Relaxed structures: Sn3Ge13

One point defect at a time was put into Sn3Ge13: Ge vacancy (site 7 of 13); Sn vacancy (site 1 of 3); Sn vacancy (site 3 of 3). The perfect cell has 48 atoms. Its lattice was held, and the atoms relaxed.

Sn3Ge13 (Cm), relaxed in r2SCAN:
{"group": "Cm", "cell": {"a": 7.149, "b": 4.128, "c": 27.331, "beta": 95.0}, "sites": [["Ge", "2a", 0.0015, 0, 0.0046], ["Ge", "2a", 0.0286, 0.5, 0.5859], ["Ge", "2a", 0.0317, 0, 0.0952], ["Ge", "2a", 0.1257, 0, 0.3766], ["Ge", "2a", 0.1282, 0.5, 0.8853], ["Ge", "2a", 0.1555, 0, 0.4667], ["Ge", "2a", 0.1587, 0.5, 0.9759], ["Ge", "2a", 0.2478, 0.5, 0.2431], ["Ge", "2a", 0.2853, 0, 0.8566], ["Ge", "2a", 0.3715, 0.5, 0.6147], ["Ge", "2a", 0.3746, 0, 0.1238], ["Ge", "2a", 0.4049, 0, 0.2144], ["Ge", "2a", 0.4984, 0, 0.4953], ["Sn", "2a", 0.2534, 0, 0.7597], ["Sn", "2a", 0.2803, 0.5, 0.3405], ["Sn", "2a", 0.4039, 0.5, 0.7116]]}

Sn3Ge13 (Cm), relaxed in PBEsol:
{"group": "Cm", "cell": {"a": 7.136, "b": 4.12, "c": 27.323, "beta": 94.99}, "sites": [["Ge", "2a", 0.0017, 0.5, 0.5049], ["Ge", "2a", 0.0951, 0.5, 0.7856], ["Ge", "2a", 0.1254, 0.5, 0.8761], ["Ge", "2a", 0.1285, 0, 0.3857], ["Ge", "2a", 0.2144, 0.5, 0.1429], ["Ge", "2a", 0.2523, 0, 0.757], ["Ge", "2a", 0.3412, 0, 0.0238], ["Ge", "2a", 0.3445, 0.5, 0.5334], ["Ge", "2a", 0.3716, 0, 0.1144], ["Ge", "2a", 0.3744, 0.5, 0.6235], ["Ge", "2a", 0.4683, 0.5, 0.9046], ["Ge", "2a", 0.4713, 0, 0.4143], ["Ge", "2a", 0.4984, 0.5, 0.9952], ["Sn", "2a", 0.0963, 0, 0.2888], ["Sn", "2a", 0.2199, 0, 0.6598], ["Sn", "2a", 0.2466, 0.5, 0.2398]]}

A neutral Sn vacancy (site 1 of 3) in Sn3Ge13 (Cm), 48-atom cell, relaxed in r2SCAN:
47
Lattice="6.1914 -3.5746 0 0 7.1492 0 -2.0638 1.1915 27.227" pbc="T T T"
Ge -0.005 2.399 0.757
Ge 4.133 2.38 0.754
Ge 2.047 5.954 0.757
Ge 4.169 2.359 3.248
Ge -0.007 2.444 3.255
Ge 2.008 5.933 3.255
Ge 2.059 1.196 3.968
Ge 4.121 4.768 3.968
Ge -0.01 4.772 4.255
Sn 2.071 1.193 6.638
Sn 4.13 4.759 6.638
Sn 4.621 0.273 7.67
Sn 1.583 3.852 7.684
Sn 0.01 6.585 7.67
Ge 4.148 0.005 10.346
Ge 0.006 7.129 10.346
Ge 2.056 3.579 10.352
Ge 0.005 2.381 11.162
Ge 4.136 2.378 11.161
Ge 2.068 5.954 11.162
Ge 4.121 2.387 13.65
Ge 2.08 -1.186 13.65
Ge 0.004 2.366 13.65
Ge 0.004 4.764 14.43
Ge 4.132 -2.386 14.461
Ge 2.068 1.189 14.461
Ge 4.129 -2.384 16.929
Ge 2.066 1.191 16.929
Ge 0.002 4.765 16.907
Sn 4.133 0.001 17.936
Sn 2.061 3.576 17.936
Sn 0.002 7.144 17.936
Ge 4.128 0.002 20.61
Ge 2.061 3.576 20.609
Ge -0.001 7.148 20.61
Ge 2.063 -1.19 21.411
Ge -0.001 2.383 21.411
Ge 4.125 2.384 21.414
Ge 2.061 -1.189 23.897
Ge -0.003 2.385 23.897
Ge 4.124 2.385 23.901
Ge 4.124 -2.378 24.698
Ge 2.058 1.192 24.698
Ge -0.002 4.767 24.698
Ge 4.123 -2.376 27.188
Ge 2.055 1.192 27.188
Ge -0.002 4.767 27.186

A neutral Sn vacancy (site 1 of 3) in Sn3Ge13 (Cm), 48-atom cell, relaxed in PBEsol:
47
Lattice="6.1802 -3.5682 0 0 7.1363 0 -2.0601 1.1894 27.2193" pbc="T T T"
Ge -0.002 2.397 0.786
Ge 4.133 2.371 0.784
Ge 2.043 5.939 0.786
Ge 4.181 2.344 3.282
Ge -0.002 2.453 3.287
Ge 1.995 5.911 3.287
Ge 2.059 1.191 3.975
Ge 4.118 4.758 3.975
Ge -0.004 4.76 4.36
Sn 2.064 1.191 6.64
Sn 4.121 4.753 6.64
Sn 4.626 0.286 7.628
Sn 1.561 3.857 7.636
Sn 0.005 6.556 7.628
Ge 4.133 0.005 10.302
Ge 2.051 3.573 10.306
Ge 0.002 7.123 10.302
Ge 0.001 2.382 11.123
Ge 4.126 2.375 11.122
Ge 2.058 5.944 11.123
Ge 2.073 -1.182 13.616
Ge 0 2.364 13.616
Ge 4.109 2.385 13.616
Ge 4.121 -2.379 14.435
Ge 2.061 1.189 14.435
Ge 0 4.757 14.4
Ge 4.121 -2.379 16.908
Ge 2.061 1.189 16.908
Ge 0.001 4.757 16.883
Sn 4.126 0.003 17.937
Sn 2.056 3.571 17.937
Sn 0 7.13 17.937
Ge 4.121 0.002 20.612
Ge 2.059 3.569 20.611
Ge -0.001 7.134 20.612
Ge 2.061 -1.189 21.415
Ge 0 2.378 21.415
Ge 4.119 2.38 21.421
Ge 2.059 -1.189 23.906
Ge -0.001 2.379 23.906
Ge 4.119 2.38 23.914
Ge 4.119 -2.374 24.71
Ge 2.055 1.187 24.71
Ge 0.002 4.756 24.709
Ge 4.119 -2.37 27.204
Ge 2.052 1.186 27.204
Ge 0.004 4.755 27.203
